Relaxed structures from a DFT study of Sb on In's site in InAs (F-43m)

They can include metastable forms and reference structures, such as a clean host or a free molecule. Learned potentials proposed many of the starting structures, and made any amorphous part.

A periodic cell (As27In26Sb, charge +2), relaxed in r2SCAN+rVV10:
54
Lattice="9.1235 0 -9.1235 0 9.1235 -9.1235 9.1235 9.1235 0" pbc="T T T"
As 10.654 10.65 -16.71
As 13.695 13.693 -16.713
As 16.725 16.716 -16.728
As 10.644 7.604 -13.657
As 7.609 10.635 -13.665
As 13.687 10.665 -13.681
As 10.66 13.692 -13.68
As 16.711 13.693 -13.69
As 13.684 16.725 -13.686
In 6.087 6.1 -12.157
In 9.127 9.127 -12.141
In 12.152 12.159 -12.145
As 16.712 10.644 -10.661
As 13.676 13.694 -10.656
As 10.632 4.583 -10.636
As 7.598 7.608 -10.646
As 13.657 7.602 -10.644
As 4.579 10.637 -10.629
As 10.64 10.643 -10.639
As 7.604 13.654 -10.645
As 10.646 16.721 -10.644
Sb 9.125 0.012 -9.121
In 6.059 3.071 -9.072
In 3.067 6.063 -9.057
In 9.123 6.118 -9.123
In 6.105 9.127 -9.118
In 12.145 9.127 -9.122
In 9.124 12.151 -9.119
As 7.61 4.583 -7.615
As 4.588 7.606 -7.601
As 10.645 7.605 -7.603
As 7.606 10.641 -7.603
As 13.667 10.636 -7.613
As 10.642 13.658 -7.604
In 6.063 0.055 -6.06
In 3.051 3.04 -6.078
In 9.064 3.076 -6.051
In 0.064 6.06 -6.053
In 6.075 6.065 -6.075
In 12.162 6.101 -6.088
In 9.122 9.122 -6.1
In 6.099 12.159 -6.094
In 3.072 9.066 -6.048
As 4.562 4.547 -4.562
As 7.603 7.598 -4.589
As 10.636 10.637 -4.586
In 3.067 0.061 -3.063
In 0.057 3.071 -3.068
In 9.067 6.059 -3.062
In 6.053 9.058 -3.072
In 6.075 3.036 -3.044
In 3.05 6.065 -3.047
In 6.061 6.06 -0.065
In 3.065 3.076 -0.05

A periodic cell (As27In26Sb), relaxed in r2SCAN+rVV10:
54
Lattice="9.1235 0 -9.1235 0 9.1235 -9.1235 9.1235 9.1235 0" pbc="T T T"
In 15.178 15.221 -18.138
As 10.528 10.528 -16.841
As 13.627 13.609 -16.732
As 16.546 16.729 -16.467
In 15.187 12.148 -15.194
In 12.156 15.174 -15.209
In 9.075 6.082 -15.139
As 10.628 7.606 -13.658
As 13.657 10.591 -13.713
As 10.636 13.611 -13.736
As 16.716 13.633 -13.652
As 13.695 16.653 -13.679
As 7.585 10.69 -13.623
In 12.177 12.148 -12.181
In 9.236 15.226 -12.18
In 6.113 6.068 -12.136
In 12.195 6.132 -12.138
In 15.223 9.136 -12.145
In 9.127 9.153 -12.142
As 10.917 16.726 -10.815
As 4.625 10.691 -10.66
As 13.723 13.631 -10.656
As 10.657 4.595 -10.64
As 7.614 7.612 -10.633
As 13.709 7.628 -10.593
As 10.648 10.669 -10.622
As 16.741 10.708 -10.627
As 7.658 13.809 -10.586
In 3.118 6.075 -9.168
Sb 9.01 17.974 -9.239
In 6.083 3.056 -9.068
In 9.138 6.106 -9.107
In 6.105 9.152 -9.118
In 12.171 9.157 -9.098
In 9.138 12.21 -9.106
As 7.607 4.593 -7.587
As 4.594 7.604 -7.614
As 10.66 7.615 -7.586
As 7.625 10.667 -7.595
As 13.66 10.688 -7.559
As 10.633 13.784 -7.616
In 9.079 2.987 -6.123
In 3.027 3.148 -6.093
In 2.997 9.079 -6.129
In 9.152 9.157 -6.071
In 6.114 6.132 -6.045
In 5.977 0.077 -5.941
As 10.69 10.685 -4.579
As 4.58 4.609 -4.543
As 7.657 7.629 -4.53
In 3.189 0.072 -3.144
In 0.053 3.056 -3.04
In 6.141 3.17 -2.982
In 2.996 2.986 -0.047

A periodic cell (As27In26Sb, charge -2), relaxed in r2SCAN+rVV10:
54
Lattice="9.1235 0 -9.1235 0 9.1235 -9.1235 9.1235 9.1235 0" pbc="T T T"
In 15.386 15.393 -18.118
As 17.113 17.146 -17.129
As 13.755 13.769 -16.765
As 10.681 10.79 -16.668
In 18.101 15.391 -15.406
In 15.344 17.979 -15.363
In 12.128 9.116 -15.227
In 15.195 12.201 -15.211
In 12.179 15.177 -15.194
As 16.732 13.786 -13.778
As 10.605 7.592 -13.723
As 7.486 10.575 -13.698
As 13.695 10.616 -13.72
As 10.626 13.607 -13.739
As 13.711 16.709 -13.721
In 9.052 3.15 -12.2
In 9.103 9.136 -12.197
In 12.167 12.134 -12.183
In 9.143 15.09 -12.162
In 15.179 15.183 -12.184
In 12.152 6.146 -12.144
In 15.224 9.174 -12.107
In 6.045 12.129 -12.124
In 12.17 18.135 -12.149
As 7.581 7.594 -10.654
As 10.835 16.427 -10.722
As 10.627 4.606 -10.645
As 13.713 7.617 -10.611
As 4.508 10.613 -10.621
As 10.636 10.621 -10.646
As 16.6 10.878 -10.645
As 13.716 13.607 -10.646
As 7.563 13.666 -10.611
In 12.195 3.124 -9.115
In 9.097 6.096 -9.105
In 6.061 9.109 -9.117
In 12.18 9.143 -9.096
In 9.122 12.154 -9.12
In 12.209 15.022 -9.066
In 5.957 3.039 -8.977
As 7.554 4.595 -7.56
As 4.537 7.562 -7.602
As 10.637 7.595 -7.581
As 7.588 10.621 -7.586
As 13.663 10.579 -7.462
As 10.603 13.639 -7.523
In 9.001 3.004 -6.033
In 6.06 6.116 -6.006
In 9.121 9.119 -6.045
In 12.105 12.112 -5.983
As 4.53 4.56 -4.516
As 7.623 7.593 -4.483
As 10.595 10.605 -4.449
Sb 0.577 0.493 -0.647

A periodic cell (As27In26Sb, charge -1, atomic moments summing to 0.5 μB), relaxed in r2SCAN+rVV10:
54
Lattice="9.1235 0 -9.1235 0 9.1235 -9.1235 9.1235 9.1235 0" pbc="T T T"
In 12.034 12.01 -18.192
In 15.158 15.2 -18.131
As 10.322 10.332 -17.048
As 13.598 13.587 -16.745
As 16.539 16.691 -16.465
In 12.02 9.156 -15.354
In 9.181 12.015 -15.336
In 15.173 12.161 -15.195
In 12.178 15.166 -15.192
In 9.102 6.096 -15.119
In 6.029 9.221 -15.042
As 13.606 10.594 -13.763
As 10.626 13.593 -13.767
As 10.66 7.627 -13.654
As 16.727 13.631 -13.651
As 13.713 16.677 -13.662
As 7.63 10.723 -13.616
In 3.212 9.213 -12.211
In 15.185 9.188 -12.183
In 12.176 12.163 -12.196
In 9.245 15.208 -12.205
In 6.124 6.066 -12.13
In 12.21 6.149 -12.114
In 9.137 9.149 -12.137
In 6.167 12.299 -12.082
As 10.906 16.698 -10.816
As 16.695 10.739 -10.664
As 10.7 4.591 -10.605
As 7.63 7.607 -10.619
As 13.727 7.654 -10.587
As 4.636 10.724 -10.617
As 10.664 10.674 -10.615
As 13.723 13.636 -10.648
As 7.68 13.814 -10.568
In 3.135 6.097 -9.146
In 9.155 6.095 -9.091
In 6.115 9.15 -9.11
In 12.187 9.166 -9.081
In 9.156 12.212 -9.092
In 6.11 3.091 -9.043
As 4.598 7.628 -7.585
As 10.677 7.621 -7.568
As 7.636 10.675 -7.581
As 10.657 13.784 -7.593
As 7.642 4.595 -7.543
As 13.687 10.698 -7.54
In 3.054 3.151 -6.062
In 9.169 9.168 -6.056
In 6.134 6.152 -6.03
As 4.604 4.626 -4.518
As 7.663 7.657 -4.514
As 10.71 10.692 -4.549
In 0.075 3.082 -3.006
Sb 8.638 8.497 -0.472

A periodic cell (As27In26Sb, charge +1, atomic moments summing to 0.6 μB), relaxed in r2SCAN+rVV10:
54
Lattice="9.1235 0 -9.1235 0 9.1235 -9.1235 9.1235 9.1235 0" pbc="T T T"
As 10.632 10.655 -16.738
As 13.671 13.672 -16.721
As 16.653 16.701 -16.642
As 10.642 7.6 -13.673
As 7.603 10.642 -13.664
As 13.68 10.643 -13.687
As 10.65 13.672 -13.699
As 16.715 13.676 -13.673
As 13.686 16.703 -13.684
In 6.095 6.094 -12.151
In 9.131 9.128 -12.152
In 6.093 12.18 -12.152
In 12.162 12.165 -12.159
As 13.696 13.677 -10.654
As 10.731 16.7 -10.715
As 10.644 4.587 -10.644
As 7.605 7.611 -10.642
As 13.678 7.603 -10.64
As 4.582 10.642 -10.642
As 10.643 10.648 -10.643
As 16.723 10.684 -10.646
As 7.613 13.692 -10.634
In 6.063 3.066 -9.074
In 3.071 6.063 -9.102
In 9.125 6.105 -9.122
In 6.095 9.128 -9.115
In 12.155 9.126 -9.127
In 9.123 12.161 -9.12
Sb 9.111 18.191 -9.137
As 7.602 4.587 -7.604
As 4.573 7.601 -7.604
As 10.644 7.607 -7.603
As 7.602 10.648 -7.6
As 13.665 10.641 -7.604
As 10.634 13.688 -7.612
In 9.076 3.058 -6.068
In 0.02 6.064 -6.052
In 6.072 6.08 -6.066
In 12.159 6.089 -6.088
In 3.046 9.091 -6.077
In 9.119 9.124 -6.091
In 6.084 12.165 -6.082
In 12.157 12.176 -6.09
In 6.037 0.044 -6.033
As 4.561 4.545 -4.563
As 7.606 7.602 -4.568
As 10.642 10.64 -4.582
In 3.09 0.044 -3.085
In 0.05 3.066 -3.059
In 3.059 6.08 -3.05
In 9.112 6.069 -3.062
In 6.077 9.099 -3.045
In 3.054 3.058 -0.046
In 6.061 6.069 -0.013

A periodic cell (As64In63Sb, charge +2), relaxed in r2SCAN+rVV10:
128
Lattice="-12.1647 0 12.1647 0 12.1647 12.1647 -12.1647 12.1647 0" pbc="T T T"
In -6.084 6.083 0.007
In -3.072 3.071 0.056
In -9.094 9.094 0.067
In -3.067 0.059 3.067
In -6.094 3.049 3.053
In -0.06 3.073 3.073
In -9.108 6.063 3.056
In -3.054 6.092 3.053
In -12.098 9.093 3.072
In -6.068 9.106 3.057
In -9.09 12.101 3.077
As -4.562 4.559 4.562
As -7.6 7.597 4.565
As -10.641 10.642 4.594
As -13.682 13.683 4.589
In -6.082 0.002 6.082
In -9.111 3.05 6.069
In -3.054 3.05 6.095
In -12.158 6.083 6.081
In -6.083 6.075 6.082
In -0.006 6.083 6.084
In -15.202 9.131 6.091
In -9.109 9.105 6.098
In -3.055 9.104 6.067
In -12.163 12.165 6.115
In -6.083 12.154 6.082
In -9.128 15.204 6.095
As -7.603 4.559 7.603
As -10.648 7.603 7.607
As -4.565 7.596 7.6
As -13.687 10.643 7.612
As -7.604 10.645 7.606
As -16.726 13.68 7.606
As -10.64 13.688 7.613
As -13.681 16.722 7.604
In -9.097 0.061 9.097
In -12.107 3.072 9.091
In -6.071 3.05 9.113
In -15.203 6.095 9.126
In -9.112 6.092 9.112
In -3.056 6.063 9.109
In -18.239 9.131 9.128
In -12.159 9.129 9.128
In -6.097 9.105 9.109
In -0.063 9.093 9.095
In -3.076 12.1 9.087
In -15.202 12.17 9.129
In -9.128 12.158 9.128
In -12.17 15.201 9.129
In -6.095 15.203 9.127
In -9.129 18.238 9.13
As -10.648 4.587 10.647
As -13.689 7.614 10.642
As -7.606 7.602 10.648
As -16.719 10.643 10.644
As -10.646 10.646 10.646
As -4.591 10.642 10.641
As -19.743 13.684 10.65
As -13.684 13.683 10.647
As -7.612 13.687 10.64
As -16.726 16.722 10.649
As -10.642 16.717 10.643
As -13.686 19.735 10.642
In -9.095 3.073 12.108
In -3.07 9.093 12.1
Sb -12.164 0.007 12.165
In -12.166 6.117 12.164
In -6.082 6.083 12.159
In -15.203 9.129 12.171
In -9.127 9.128 12.159
In -18.217 12.165 12.168
In -12.165 12.165 12.165
In -6.113 12.164 12.162
In -15.201 15.201 12.16
In -9.128 15.2 12.17
In -12.165 18.216 12.165
As -13.684 4.587 13.682
As -16.724 7.603 13.682
As -10.641 7.612 13.688
As -19.737 10.643 13.69
As -13.683 10.646 13.684
As -7.611 10.642 13.686
As -22.798 13.688 13.699
As -16.717 13.688 13.69
As -10.645 13.683 13.684
As -4.587 13.682 13.68
As -19.773 16.722 13.695
As -13.687 16.716 13.688
As -7.603 16.721 13.681
As -10.642 19.735 13.688
As -16.717 19.776 13.692
As -13.684 22.799 13.686
In -9.127 6.094 15.203
In -12.17 9.128 15.202
In -6.09 9.129 15.201
In -15.202 12.158 15.202
In -9.128 12.169 15.201
In -18.236 15.204 15.202
In -12.159 15.2 15.201
In -15.2 18.238 15.2
As -13.681 7.602 16.723
As -16.724 10.646 16.725
As -10.643 10.642 16.718
As -19.772 13.697 16.723
As -13.689 13.687 16.717
As -7.603 13.679 16.724
As -22.8 16.722 16.723
As -16.727 16.731 16.727
As -10.648 16.722 16.726
As -19.766 19.77 16.728
As -13.692 19.777 16.718
As -16.717 22.804 16.717
In -9.127 9.13 18.239
In -12.167 12.163 18.215
In -15.202 15.204 18.234
In -18.247 18.25 18.247
As -13.687 10.641 19.737
As -10.648 13.683 19.741
As -16.722 13.696 19.771
As -19.767 16.731 19.768
As -13.695 16.723 19.771
As -22.801 19.776 19.777
As -16.728 19.771 19.766
As -19.776 22.805 19.777
As -13.696 13.687 22.796
As -16.723 16.723 22.799
As -19.777 19.777 22.803
As -22.808 22.801 22.81

A periodic cell (As64In63Sb, charge +1, atomic moments summing to 0.6 μB), relaxed in r2SCAN+rVV10:
128
Lattice="-12.1647 0 12.1647 0 12.1647 12.1647 -12.1647 12.1647 0" pbc="T T T"
In -3.063 3.065 0.041
In -6.077 6.077 0.004
In -9.089 9.096 0.022
In -6.092 3.055 3.047
In -9.123 6.089 3.042
In -6.078 9.122 3.048
In -3.082 0.037 3.082
In -0.042 3.062 3.061
In -3.049 6.096 3.051
In -12.143 9.096 3.075
In -9.107 12.131 3.058
As -4.564 4.567 4.564
As -7.604 7.606 4.561
As -10.648 10.646 4.574
As -13.688 13.687 4.581
In -6.082 0.008 6.082
In -9.118 3.055 6.072
In -3.046 3.056 6.094
In -12.161 6.078 6.088
In -6.082 6.09 6.083
In -0.003 6.077 6.076
In -15.204 9.12 6.091
In -9.117 9.122 6.087
In -3.045 9.123 6.08
In -12.164 12.165 6.098
In -6.082 12.161 6.082
In -9.124 15.199 6.083
As -7.6 4.567 7.601
As -10.644 7.606 7.601
As -4.559 7.607 7.605
As -13.687 10.642 7.606
As -7.603 10.646 7.604
As -16.724 13.689 7.605
As -10.642 13.687 7.607
As -13.683 16.732 7.61
In -9.082 0.037 9.083
In -12.124 3.066 9.102
In -6.071 3.056 9.119
In -15.202 6.079 9.127
In -9.114 6.097 9.116
In -3.04 6.09 9.125
In -18.239 9.12 9.125
In -12.161 9.125 9.125
In -6.085 9.123 9.12
In -0.019 9.098 9.092
In -3.058 12.133 9.106
In -15.204 12.168 9.126
In -9.123 12.163 9.124
In -12.166 15.206 9.127
In -6.083 15.2 9.124
In -9.122 18.237 9.122
As -10.642 4.583 10.642
As -13.687 7.606 10.641
As -7.6 7.607 10.645
As -16.723 10.642 10.642
As -10.643 10.645 10.643
As -4.572 10.647 10.649
As -19.748 13.687 10.642
As -13.684 13.686 10.645
As -7.606 13.688 10.643
As -16.719 16.732 10.646
As -10.642 16.725 10.644
As -13.678 19.769 10.651
In -9.104 3.062 12.123
In -3.072 9.098 12.145
In -12.165 6.1 12.164
In -6.088 6.077 12.162
In -15.205 9.125 12.168
In -9.124 9.125 12.162
In -18.231 12.165 12.165
In -12.164 12.164 12.165
In -6.098 12.166 12.165
In -15.203 15.206 12.164
In -9.125 15.206 12.167
In -12.164 18.237 12.166
Sb -12.169 24.31 12.161
As -13.687 4.583 13.687
As -16.728 7.606 13.685
As -10.642 7.606 13.687
As -19.755 10.646 13.682
As -13.685 10.645 13.686
As -7.606 10.643 13.687
As -22.782 13.72 13.712
As -16.722 13.687 13.687
As -10.645 13.686 13.685
As -4.58 13.688 13.688
As -19.77 16.718 13.686
As -13.685 16.726 13.687
As -7.608 16.732 13.685
As -16.733 19.757 13.692
As -10.649 19.769 13.68
As -13.749 22.763 13.752
In -9.128 6.078 15.201
In -12.167 9.125 15.205
In -6.09 9.12 15.204
In -15.205 12.163 15.206
In -9.125 12.169 15.204
In -18.247 15.199 15.205
In -12.162 15.206 15.205
In -15.207 18.237 15.208
As -13.684 7.607 16.729
As -16.725 10.646 16.726
As -10.642 10.643 16.723
As -19.77 13.682 16.724
As -13.686 13.688 16.723
As -7.604 13.689 16.725
As -22.807 16.718 16.723
As -16.728 16.718 16.727
As -10.644 16.732 16.721
As -19.769 19.758 16.724
As -13.692 19.756 16.735
As -16.735 22.798 16.736
In -9.125 9.12 18.238
In -12.165 12.166 18.232
In -15.206 15.2 18.246
In -18.247 18.241 18.247
As -10.641 13.687 19.749
As -13.68 10.647 19.757
As -16.724 13.682 19.769
As -19.766 16.718 19.765
As -13.687 16.72 19.769
As -22.802 19.756 19.76
As -16.724 19.759 19.769
As -19.758 22.798 19.758
As -22.741 22.763 22.745
As -13.715 13.727 22.778
As -16.725 16.72 22.806
As -19.759 19.756 22.802

A periodic cell (As27In26Sb, charge +2), relaxed in HSE06:
54
Lattice="9.1235 0 -9.1235 0 9.1235 -9.1235 9.1235 9.1235 0" pbc="T T T"
As 10.654 10.65 -16.71
As 13.695 13.693 -16.713
As 16.725 16.716 -16.728
As 10.644 7.604 -13.657
As 7.609 10.635 -13.665
As 13.687 10.665 -13.681
As 10.66 13.692 -13.68
As 16.711 13.693 -13.69
As 13.684 16.725 -13.686
In 6.087 6.1 -12.157
In 9.127 9.127 -12.141
In 12.152 12.159 -12.145
As 16.712 10.644 -10.661
As 13.676 13.694 -10.656
As 10.632 4.583 -10.636
As 7.598 7.608 -10.646
As 13.657 7.602 -10.644
As 4.579 10.637 -10.629
As 10.64 10.643 -10.639
As 7.604 13.654 -10.645
As 10.646 16.721 -10.644
Sb 9.125 0.012 -9.121
In 6.059 3.071 -9.072
In 3.067 6.063 -9.057
In 9.123 6.118 -9.123
In 6.105 9.127 -9.118
In 12.145 9.127 -9.122
In 9.124 12.151 -9.119
As 7.61 4.583 -7.615
As 4.588 7.606 -7.601
As 10.645 7.605 -7.603
As 7.606 10.641 -7.603
As 13.667 10.636 -7.613
As 10.642 13.658 -7.604
In 6.063 0.055 -6.06
In 3.051 3.04 -6.078
In 9.064 3.076 -6.051
In 0.064 6.06 -6.053
In 6.075 6.065 -6.075
In 12.162 6.101 -6.088
In 9.122 9.122 -6.1
In 6.099 12.159 -6.094
In 3.072 9.066 -6.048
As 4.562 4.547 -4.562
As 7.603 7.598 -4.589
As 10.636 10.637 -4.586
In 3.067 0.061 -3.063
In 0.057 3.071 -3.068
In 9.067 6.059 -3.062
In 6.053 9.058 -3.072
In 6.075 3.036 -3.044
In 3.05 6.065 -3.047
In 6.061 6.06 -0.065
In 3.065 3.076 -0.05

A periodic cell (As27In26Sb, charge +1, net moment 1 μB), relaxed in HSE06:
54
Lattice="9.1235 0 -9.1235 0 9.1235 -9.1235 9.1235 9.1235 0" pbc="T T T"
As 10.632 10.655 -16.738
As 13.671 13.672 -16.721
As 16.653 16.701 -16.642
As 10.642 7.6 -13.673
As 7.603 10.642 -13.664
As 13.68 10.643 -13.687
As 10.65 13.672 -13.699
As 16.715 13.676 -13.673
As 13.686 16.703 -13.684
In 6.095 6.094 -12.151
In 9.131 9.128 -12.152
In 6.093 12.18 -12.152
In 12.162 12.165 -12.159
As 13.696 13.677 -10.654
As 10.731 16.7 -10.715
As 10.644 4.587 -10.644
As 7.605 7.611 -10.642
As 13.678 7.603 -10.64
As 4.582 10.642 -10.642
As 10.643 10.648 -10.643
As 16.723 10.684 -10.646
As 7.613 13.692 -10.634
In 6.063 3.066 -9.074
In 3.071 6.063 -9.102
In 9.125 6.105 -9.122
In 6.095 9.128 -9.115
In 12.155 9.126 -9.127
In 9.123 12.161 -9.12
Sb 9.111 18.191 -9.137
As 7.602 4.587 -7.604
As 4.573 7.601 -7.604
As 10.644 7.607 -7.603
As 7.602 10.648 -7.6
As 13.665 10.641 -7.604
As 10.634 13.688 -7.612
In 9.076 3.058 -6.068
In 0.02 6.064 -6.052
In 6.072 6.08 -6.066
In 12.159 6.089 -6.088
In 3.046 9.091 -6.077
In 9.119 9.124 -6.091
In 6.084 12.165 -6.082
In 12.157 12.176 -6.09
In 6.037 0.044 -6.033
As 4.561 4.545 -4.563
As 7.606 7.602 -4.568
As 10.642 10.64 -4.582
In 3.09 0.044 -3.085
In 0.05 3.066 -3.059
In 3.059 6.08 -3.05
In 9.112 6.069 -3.062
In 6.077 9.099 -3.045
In 3.054 3.058 -0.046
In 6.061 6.069 -0.013

A periodic cell (As27In26Sb), relaxed in HSE06:
54
Lattice="9.1235 0 -9.1235 0 9.1235 -9.1235 9.1235 9.1235 0" pbc="T T T"
In 15.183 15.224 -18.142
As 10.527 10.525 -16.844
As 13.631 13.612 -16.736
As 16.56 16.736 -16.483
In 15.188 12.149 -15.196
In 12.158 15.173 -15.209
In 9.077 6.084 -15.144
As 10.631 7.605 -13.661
As 13.657 10.594 -13.712
As 10.632 13.615 -13.735
As 16.719 13.634 -13.654
As 13.694 16.662 -13.679
As 7.589 10.686 -13.625
In 12.174 12.15 -12.18
In 9.232 15.228 -12.176
In 6.109 6.067 -12.141
In 12.194 6.13 -12.136
In 9.129 9.149 -12.142
In 15.223 9.138 -12.146
As 10.899 16.733 -10.801
As 4.624 10.687 -10.655
As 13.721 13.634 -10.654
As 10.656 4.592 -10.637
As 7.611 7.611 -10.636
As 13.711 7.629 -10.595
As 10.648 10.669 -10.623
As 16.741 10.706 -10.624
As 7.656 13.802 -10.589
In 3.111 6.078 -9.166
Sb 9.009 17.999 -9.238
In 6.085 3.058 -9.069
In 9.137 6.106 -9.109
In 6.106 9.149 -9.116
In 12.171 9.154 -9.098
In 9.14 12.21 -9.105
As 7.611 4.592 -7.587
As 4.59 7.604 -7.613
As 10.66 7.614 -7.584
As 7.625 10.669 -7.596
As 13.664 10.685 -7.562
As 10.637 13.778 -7.61
In 9.082 2.985 -6.124
In 3.032 3.14 -6.088
In 2.996 9.082 -6.128
In 9.15 9.155 -6.071
In 6.115 6.13 -6.048
In 5.988 0.071 -5.95
As 10.687 10.683 -4.577
As 4.582 4.613 -4.541
As 7.655 7.628 -4.53
In 3.179 0.068 -3.132
In 0.05 3.056 -3.037
In 6.139 3.161 -2.984
In 2.997 2.984 -0.044

A periodic cell (As27In26Sb, charge -2), relaxed in HSE06:
54
Lattice="9.1235 0 -9.1235 0 9.1235 -9.1235 9.1235 9.1235 0" pbc="T T T"
In 15.354 15.368 -18.116
As 17.031 17.089 -17.036
As 13.735 13.753 -16.766
As 10.671 10.759 -16.696
In 18.095 15.365 -15.359
In 15.298 17.988 -15.307
In 12.124 9.12 -15.229
In 15.202 12.209 -15.208
In 12.189 15.188 -15.186
As 10.608 7.591 -13.718
As 7.508 10.583 -13.701
As 13.687 10.627 -13.725
As 10.628 13.614 -13.745
As 16.749 13.758 -13.742
As 13.679 16.735 -13.677
In 9.09 3.111 -12.17
In 12.16 6.139 -12.152
In 9.101 9.129 -12.19
In 12.162 12.142 -12.179
In 9.15 15.102 -12.17
In 15.177 15.183 -12.187
In 15.213 9.178 -12.12
In 6.077 12.144 -12.139
In 12.132 18.194 -12.111
As 7.581 7.59 -10.652
As 16.597 10.868 -10.66
As 10.846 16.429 -10.742
As 10.639 4.609 -10.642
As 13.715 7.614 -10.614
As 4.537 10.633 -10.629
As 10.633 10.623 -10.643
As 13.714 13.616 -10.644
As 7.572 13.687 -10.608
In 12.179 3.093 -9.124
In 9.102 6.093 -9.105
In 6.065 9.112 -9.117
In 12.177 9.136 -9.101
In 9.123 12.163 -9.117
In 12.207 15.045 -9.079
In 5.974 3.035 -9.007
As 7.565 4.58 -7.568
As 4.542 7.569 -7.601
As 10.642 7.594 -7.58
As 7.59 10.633 -7.588
As 13.673 10.581 -7.488
As 10.6 13.666 -7.534
In 9.034 2.992 -6.052
In 9.122 9.122 -6.052
In 6.071 6.108 -6.022
In 12.127 12.129 -6.029
As 4.54 4.558 -4.528
As 7.621 7.599 -4.495
As 10.614 10.626 -4.491
Sb 0.543 0.461 -0.646

A periodic cell (As27In26Sb, charge -1, net moment 1 μB), relaxed in HSE06:
54
Lattice="9.1235 0 -9.1235 0 9.1235 -9.1235 9.1235 9.1235 0" pbc="T T T"
In 12.044 12.026 -18.177
In 15.169 15.208 -18.146
As 10.343 10.362 -17.028
As 13.613 13.603 -16.747
As 16.546 16.693 -16.481
In 12.027 9.176 -15.346
In 9.196 12.031 -15.326
In 15.175 12.164 -15.193
In 12.181 15.167 -15.189
In 9.101 6.098 -15.128
In 6.037 9.212 -15.054
As 13.619 10.595 -13.751
As 10.623 13.608 -13.752
As 10.661 7.631 -13.666
As 16.731 13.636 -13.652
As 13.713 16.685 -13.662
As 7.637 10.719 -13.629
In 3.197 9.204 -12.204
In 15.193 9.177 -12.174
In 12.179 12.165 -12.195
In 9.229 15.217 -12.193
In 9.189 3.075 -12.128
In 6.12 6.067 -12.132
In 12.198 6.144 -12.118
In 9.139 9.149 -12.141
In 6.158 12.275 -12.09
As 10.891 16.699 -10.808
As 16.7 10.725 -10.66
As 10.696 4.583 -10.604
As 7.629 7.609 -10.62
As 13.72 7.648 -10.592
As 4.622 10.718 -10.61
As 10.665 10.675 -10.617
As 13.721 13.64 -10.643
As 7.67 13.798 -10.578
In 6.113 3.083 -9.054
In 3.125 6.099 -9.145
In 9.154 6.093 -9.093
In 6.111 9.149 -9.107
In 12.187 9.164 -9.082
In 9.155 12.211 -9.093
As 4.586 7.633 -7.583
As 10.678 7.617 -7.568
As 7.633 10.675 -7.58
As 10.661 13.775 -7.589
As 7.643 4.586 -7.547
As 13.692 10.694 -7.545
In 3.059 3.141 -6.059
In 9.167 9.165 -6.057
In 6.131 6.147 -6.043
As 4.605 4.627 -4.518
As 7.656 7.651 -4.522
As 10.704 10.69 -4.547
Sb 8.643 8.507 -0.468

A periodic cell (As27In26Sb, charge +2), relaxed in DD-RSH-CAM:
54
Lattice="9.1235 0 -9.1235 0 9.1235 -9.1235 9.1235 9.1235 0" pbc="T T T"
As 10.652 10.646 -16.713
As 13.692 13.695 -16.71
As 16.735 16.723 -16.736
As 10.644 7.605 -13.66
As 7.612 10.637 -13.667
As 13.687 10.668 -13.682
As 10.662 13.694 -13.679
As 16.712 13.694 -13.689
As 13.685 16.726 -13.685
In 6.087 6.1 -12.158
In 9.126 9.125 -12.142
In 12.153 12.162 -12.147
As 16.717 10.64 -10.656
As 13.68 13.695 -10.656
As 10.635 4.579 -10.636
As 7.601 7.606 -10.644
As 13.66 7.602 -10.644
As 4.577 10.638 -10.632
As 10.643 10.644 -10.641
As 7.605 13.658 -10.643
As 10.634 16.725 -10.637
Sb 9.125 0.014 -9.122
In 6.056 3.072 -9.072
In 3.068 6.06 -9.059
In 9.123 6.111 -9.123
In 6.103 9.125 -9.119
In 12.146 9.124 -9.124
In 9.124 12.148 -9.12
As 7.61 4.579 -7.612
As 4.584 7.606 -7.6
As 10.645 7.604 -7.603
As 7.604 10.643 -7.601
As 13.67 10.637 -7.614
As 10.643 13.661 -7.603
In 6.062 0.055 -6.059
In 3.049 3.037 -6.077
In 0.063 6.058 -6.053
In 6.075 6.065 -6.076
In 12.161 6.102 -6.087
In 9.123 9.122 -6.1
In 6.097 12.162 -6.093
In 9.067 3.077 -6.049
In 3.075 9.064 -6.045
As 4.561 4.55 -4.562
As 7.602 7.6 -4.587
As 10.635 10.637 -4.58
In 3.065 0.059 -3.063
In 0.055 3.073 -3.07
In 9.063 6.057 -3.066
In 6.05 9.058 -3.074
In 6.075 3.036 -3.045
In 3.048 6.066 -3.047
In 3.069 3.077 -0.051
In 6.058 6.057 -0.064

A periodic cell (As27In26Sb, charge +1, net moment 1 μB), relaxed in DD-RSH-CAM:
54
Lattice="9.1235 0 -9.1235 0 9.1235 -9.1235 9.1235 9.1235 0" pbc="T T T"
As 10.632 10.655 -16.738
As 13.671 13.672 -16.721
As 16.653 16.701 -16.642
As 10.642 7.6 -13.673
As 7.603 10.642 -13.664
As 13.68 10.643 -13.687
As 10.65 13.672 -13.699
As 16.715 13.676 -13.673
As 13.686 16.703 -13.684
In 6.095 6.094 -12.151
In 9.131 9.128 -12.152
In 6.093 12.18 -12.152
In 12.162 12.165 -12.159
As 13.696 13.677 -10.654
As 10.731 16.7 -10.715
As 10.644 4.587 -10.644
As 7.605 7.611 -10.642
As 13.678 7.603 -10.64
As 4.582 10.642 -10.642
As 10.643 10.648 -10.643
As 16.723 10.684 -10.646
As 7.613 13.692 -10.634
In 6.063 3.066 -9.074
In 3.071 6.063 -9.102
In 9.125 6.105 -9.122
In 6.095 9.128 -9.115
In 12.155 9.126 -9.127
In 9.123 12.161 -9.12
Sb 9.111 18.191 -9.137
As 7.602 4.587 -7.604
As 4.573 7.601 -7.604
As 10.644 7.607 -7.603
As 7.602 10.648 -7.6
As 13.665 10.641 -7.604
As 10.634 13.688 -7.612
In 9.076 3.058 -6.068
In 0.02 6.064 -6.052
In 6.072 6.08 -6.066
In 12.159 6.089 -6.088
In 3.046 9.091 -6.077
In 9.119 9.124 -6.091
In 6.084 12.165 -6.082
In 12.157 12.176 -6.09
In 6.037 0.044 -6.033
As 4.561 4.545 -4.563
As 7.606 7.602 -4.568
As 10.642 10.64 -4.582
In 3.09 0.044 -3.085
In 0.05 3.066 -3.059
In 3.059 6.08 -3.05
In 9.112 6.069 -3.062
In 6.077 9.099 -3.045
In 3.054 3.058 -0.046
In 6.061 6.069 -0.013
